Relaxed structures: InGaZnO4

A uniaxial stress strained InGaZnO4 along [11-20]. Positive strain is tensile. Indices refer to the conventional cell of the ordered crystal (R3m). The atoms and the rest of the lattice relaxed, so that the only stress is the imposed one.

InGaZnO4 (R3m), +1% uniaxial strain along [11-20], relaxed in PBEsol (VASP):
{"group": "Cm", "cell": {"a": 5.723, "b": 3.351, "c": 8.781, "beta": 102.44}, "sites": [["Ga", "2a", 0.2125, 0, 0.6387], ["In", "2a", 0.4972, 0.5, 0.9911], ["O", "2a", 0.1383, 0, 0.4088], ["O", "2a", 0.2039, 0.5, 0.1143], ["O", "2a", 0.2901, 0, 0.8664], ["O", "2a", 0.3767, 0.5, 0.6365], ["Zn", "2a", 0.2813, 0.5, 0.3443]]}

InGaZnO4 (R3m), +2% uniaxial strain along [11-20], relaxed in PBEsol (VASP):
{"group": "Cm", "cell": {"a": 5.698, "b": 3.384, "c": 8.751, "beta": 102.3}, "sites": [["Ga", "2a", 0.2121, 0, 0.6387], ["In", "2a", 0.4973, 0.5, 0.9912], ["O", "2a", 0.1404, 0, 0.4084], ["O", "2a", 0.2028, 0.5, 0.1141], ["O", "2a", 0.2915, 0, 0.8666], ["O", "2a", 0.3744, 0.5, 0.6362], ["Zn", "2a", 0.2815, 0.5, 0.3448]]}

InGaZnO4 (R3m), +2% uniaxial strain along [11-20], other dimensions held, relaxed in PBEsol (VASP):
{"group": "Cm", "cell": {"a": 5.746, "b": 3.384, "c": 8.811, "beta": 102.56}, "sites": [["Ga", "2a", 0.2122, 0, 0.6388], ["In", "2a", 0.4975, 0.5, 0.9909], ["O", "2a", 0.1388, 0, 0.4089], ["O", "2a", 0.2042, 0.5, 0.1139], ["O", "2a", 0.2907, 0, 0.8666], ["O", "2a", 0.3756, 0.5, 0.6363], ["Zn", "2a", 0.2809, 0.5, 0.3447]]}
